Relaxed structures: SbO2F

In SbO2F, every O atom was replaced by S or Se. Each began in the structure of SbO2F, and the atoms and the lattice relaxed within its symmetry.

SbO2F (P42/mmc), unstable to distortion according to a learned potential, relaxed in PBEsol (VASP):
{"group": "P4_2/mmc", "cell": {"a": 3.946, "c": 7.624}, "sites": [["F", "2c", 0, 0.5, 0], ["O", "2d", 0, 0.5, 0.5], ["O", "2e", 0, 0, 0.25], ["Sb", "2a", 0, 0, 0]]}
